Monoclinic ZrPd2NiGe4 from first principles

ZrPd2NiGe4 was modelled from ZrPt2NiGe4 (Pm; itself made from NiGe by substitution) by replacing Pt by Pd. Relaxed with PBEsol (GPAW) in place of PBEsol (VASP), this cell has proportions that differ by 2%, so its geometry is uncertain.

VASP relaxed the cell in PBEsol, with PBE PAW potentials (Ni, Ge_d, Zr_sv, Pd), a 500 eV cutoff, Gaussian smearing of 0.1 eV. A copy was also relaxed with r2SCAN (VASP).

Computing times, on virtual CPUs of a shared server
Method | k-points | One run
PBEsol (VASP) | 7×10×6 | 2.5 min on 8 CPUs
r2SCAN (VASP) | 7×10×6 | 4 min on 12 CPUs
One run is the wall time to compute the 8-atom cell from scratch, at fixed geometry with those k-points, plus any analysis of its bands, orbitals and charges, which differs between methods.

The density of states is a broadened average over interpolated bands, and can be 20% or more from the value at the Fermi level itself. The properties listed below are for a state with no moment on Ni.

The crystal is monoclinic (Pm). Its primitive cell in POSCAR format:
ZrPd2NiGe4
1.0
0 6.2982 -0.0573
3.7501 0 0
0 -0.0857 -5.4781
Ni Ge Zr Pd
1 4 1 2
Direct
0.9975 0.5 0.1949
0.7423 0 0.1688
0.2533 0.5 0.8839
0.1845 0 0.38
0.8207 0.5 0.5764
0.5192 0 0.721
0.4834 0.5 0.2575
0.9991 0 0.8175

Method | Formation energy (eV/atom) | Volume per atom (Å³) | Density of states at E_F (states/eV per atom)
PBEsol | −0.409 | 16.18 | 0.48
r2SCAN | n/a | 16.85 | 0.44

It has no band gap in PBEsol. The machine-learned potential SevenNet-l3i5 has no result, as it relaxes the crystal to another structure.